Crystal record: NaAgS (Pnma)

The starting structure is that of KNaTe (Pnma), with K replaced by Ag and Te replaced by S.

The geometry is from PBE (GPAW, 500 eV cutoff) under symmetry constraints. Single-point runs followed with the hybrid HSE06+D3(BJ) (VASP) and LAK (VASP). Values from the machine-learned potential SevenNet-0 follow a separate relaxation.

Computing times, on virtual CPUs of a shared server
Method | k-points | One run
PBE (GPAW) | 4×6×3 | 2.8 min on 2 CPUs
LAK (VASP) | 4×6×3 | not given
HSE06+D3(BJ) (VASP) | 2×3×2 | not given
SevenNet-0 | n/a | under 1 s on 1 CPU
One run is the wall time to compute the 12-atom cell from scratch, at fixed geometry with those k-points, plus any analysis of its bands, orbitals and charges, which differs between methods.

A machine-learned potential finds that this structure, once disturbed, distorts and gains at least 82 meV per atom. The formation energy's elemental references include the S8 molecule.

The crystal is orthorhombic (Pnma). Its primitive cell in extended XYZ format, in Å:
12
Lattice="7.7116 0 0 0 4.4037 0 0 0 8.5891" pbc="T T T"
Na 4.506 1.101 1.442
Na 0.65 1.101 2.853
Na 3.205 3.303 7.147
Na 7.061 3.303 5.736
S 5.828 1.101 4.002
S 1.972 1.101 0.293
S 5.739 3.303 8.296
S 1.883 3.303 4.587
Ag 4.687 3.303 3.972
Ag 6.88 1.101 8.267
Ag 0.831 3.303 0.322
Ag 3.025 1.101 4.617

Property | Method and value
Band gap (eV) | PBE gives 0.08, HSE06+D3(BJ) gives 1.06, LAK gives 0.58
Formation energy (eV/atom) | PBE gives −0.524, SevenNet-0 gives −0.541
Volume per atom (Å³) | PBE gives 24.31, SevenNet-0 gives 23.75
Bulk modulus (GPa) | PBE gives 21, SevenNet-0 gives 22
Harmonic-mean electron mass (m_e) | LAK gives 0.238
Shear modulus (GPa) | PBE gives 9, SevenNet-0 gives 10

The PBE gap is so narrow that the bands may be crossed or inverted. Local-orbital LDA in the program SIESTA has no result, as its relaxation didn't settle in 14 steps.

At 0 K, PBE finds no imaginary vibration at the zone centre.